Relaxed structures: ScInN2

Shear strain was applied to ScInN2 between [0001] and [1-100]. The strain is the decrease of the right angle between them, in hundredths of a radian. Indices refer to the conventional cell of the ordered crystal (R-3m). On the cubic axes of the simpler crystal in which Sc and In aren't told apart, [0001] is of the type <111> and [1-100] is of the type <211>. Only the atoms relaxed in the strained cells.

ScInN2 (R-3m), relaxed in optB86b-vdW (VASP):
{"group": "R-3m", "cell": {"a": 3.267, "c": 15.656}, "sites": [["In", "3a", 0, 0, 0], ["N", "6c", 0, 0, 0.2455], ["Sc", "3b", 0, 0, 0.5]]}

ScInN2 (R-3m), +1.8% shear strain between [0001] and [1-100], relaxed in PBEsol (Quantum ESPRESSO):
{"group": "C2/m", "cell": {"a": 5.623, "b": 3.246, "c": 5.477, "beta": 108.98}, "sites": [["In", "2a", 0, 0, 0], ["N", "4i", 0.2443, 0, 0.7371], ["Sc", "2d", 0, 0.5, 0.5]]}

ScInN2 (R-3m), +1.8% shear strain between [0001] and [1-100], relaxed in PBE (CP2K):
{"group": "C2/m", "cell": {"a": 5.7, "b": 3.291, "c": 5.562, "beta": 108.94}, "sites": [["In", "2a", 0, 0, 0], ["N", "4i", 0.2436, 0, 0.7351], ["Sc", "2d", 0, 0.5, 0.5]]}

ScInN2 (R-3m), +3.6% shear strain between [0001] and [1-100], relaxed in PBEsol (Quantum ESPRESSO):
{"group": "C2/m", "cell": {"a": 5.624, "b": 3.246, "c": 5.446, "beta": 108.06}, "sites": [["In", "2a", 0, 0, 0], ["N", "4i", 0.2428, 0, 0.7369], ["Sc", "2d", 0, 0.5, 0.5]]}

ScInN2 (R-3m), +3.6% shear strain between [0001] and [1-100], relaxed in PBE (CP2K):
{"group": "C2/m", "cell": {"a": 5.701, "b": 3.291, "c": 5.53, "beta": 108.02}, "sites": [["In", "2a", 0, 0, 0], ["N", "4i", 0.2422, 0, 0.7349], ["Sc", "2d", 0, 0.5, 0.5]]}

ScInN2 (R-3m), +5.4% shear strain between [0001] and [1-100], relaxed in PBEsol (Quantum ESPRESSO):
{"group": "C2/m", "cell": {"a": 5.625, "b": 3.246, "c": 5.414, "beta": 107.14}, "sites": [["In", "2a", 0, 0, 0], ["N", "4i", 0.2413, 0, 0.7367], ["Sc", "2d", 0, 0.5, 0.5]]}

ScInN2 (R-3m), +5.4% shear strain between [0001] and [1-100], relaxed in optB86b-vdW (VASP):
{"group": "C2/m", "cell": {"a": 5.661, "b": 3.267, "c": 5.455, "beta": 107.12}, "sites": [["In", "2a", 0, 0, 0], ["N", "4i", 0.2412, 0, 0.7361], ["Sc", "2d", 0, 0.5, 0.5]]}

ScInN2 (R-3m), +5.4% shear strain between [0001] and [1-100], relaxed in r2SCAN (VASP):
{"group": "C2/m", "cell": {"a": 5.657, "b": 3.265, "c": 5.465, "beta": 107.06}, "sites": [["In", "2a", 0, 0, 0], ["N", "4i", 0.2422, 0, 0.7384], ["Sc", "2d", 0, 0.5, 0.5]]}

ScInN2 (R-3m), +5.4% shear strain between [0001] and [1-100], relaxed in PBE (CP2K):
{"group": "C2/m", "cell": {"a": 5.702, "b": 3.291, "c": 5.499, "beta": 107.1}, "sites": [["In", "2a", 0, 0, 0], ["N", "4i", 0.2406, 0, 0.7346], ["Sc", "2d", 0, 0.5, 0.5]]}
